Magnetic moments of Ca2FePd2Sb4 (I4/mmm)

The starting structure is that of Ca2Pd3Sb4 (I4/mmm), with the Pd on one of its sites replaced by Fe.

Method
VASP relaxed the atoms and the lattice in PBE, with PBE PAW potentials (Ca_pv, Fe_pv, Pd, Sb), a 520 eV cutoff, Gaussian smearing of 0.1 eV and 6×6×6 k-points along the computed cell's own vectors. The spins are collinear and spin–orbit coupling is left out, so no moment has an orbital part. An atom's moment is the part within a sphere round it, so the atoms' moments needn't add up to the cell's. In a test, such moments on V to Ni lay typically 0.2 to 0.4 μB from measured ordered moments. In a test, a search of spin orders like the one below ended with antiparallel spins for three in four known antiferromagnets, and with parallel ones for seven in eight ferromagnets.

Computing times, on virtual CPUs of a shared server
Method | k-points | Work | Runs | Total CPU time
PBE (VASP) | 6×6×6 | 1 cell of 18 atoms, relaxed | 8 | 11 h
A total includes any relaxation, mostly from another method's geometry, and further runs for band edges, spin states, other properties or references, whose cells and meshes can differ.

A machine-learned potential finds that the relaxed structure, once disturbed, distorts and gains about 6 meV per atom or more. The PBE formation energy is against the pure elements, each relaxed by the same method, and has no fitted corrections. In a test on known compounds, such values lay typically 0.05 eV per atom from measured enthalpies, and over 0.18 in one case of ten. It doesn't show whether the crystal is stable against other compounds.

Structure
The crystal is tetragonal (I4/mmm). Its 18-atom cell in extended XYZ format, in Å:
18
Lattice="0 -4.4648 0 -4.4648 0 0 2.2324 -2.2324 -21.0333" pbc="T T T"
Ca 0 -4.465 -7.782
Ca -2.232 -2.232 -13.251
Ca 0 -4.465 -2.345
Ca -2.232 -2.232 -18.689
Fe -2.232 -4.465 -10.517
Fe 0 -2.232 -10.517
Pd 0 -4.465 -14.492
Pd -2.232 -2.232 -6.542
Pd 0 -2.232 0
Pd -2.232 0 0
Sb -2.232 -4.465 -16.063
Sb 0 -4.465 -11.857
Sb -2.232 -4.465 -4.971
Sb 0 -4.465 -19.443
Sb 0 -2.232 -4.971
Sb -2.232 -2.232 -1.591
Sb 0 -2.232 -16.063
Sb -2.232 -2.232 -9.176

Spin moments in μB, in the same order of atoms:
PBE: 0.00 0.00 0.00 0.00 2.17 −2.17 0.00 0.00 0.00 0.00 0.00 0.00 0.00 0.00 0.00 0.00 0.00 0.00

Results
Property | Method and value
Net spin moment of the 18-atom cell | PBE gives 0.00 μB
Formation energy | PBE gives −0.575 eV/atom
Volume | PBE gives 23.29 Å³ per atom

In PBE the state given has antiparallel spins that cancel, and no gap or one of under 0.1 eV. Its spins started with sizes of 3 μB on Fe. The crystal was first relaxed from a start with parallel spins, and one other pattern of signs was then tried at that geometry. That lay 35 meV per atom of Fe below the first state, so it was relaxed in its turn and is the one given. The first had parallel spins, with a net moment of 5.12 μB for this cell. An order that wasn't tried may lie lower. The relaxation kept the symmetry of the atoms and their starting spins. Any distortions of under 0.02 Å were then averaged out.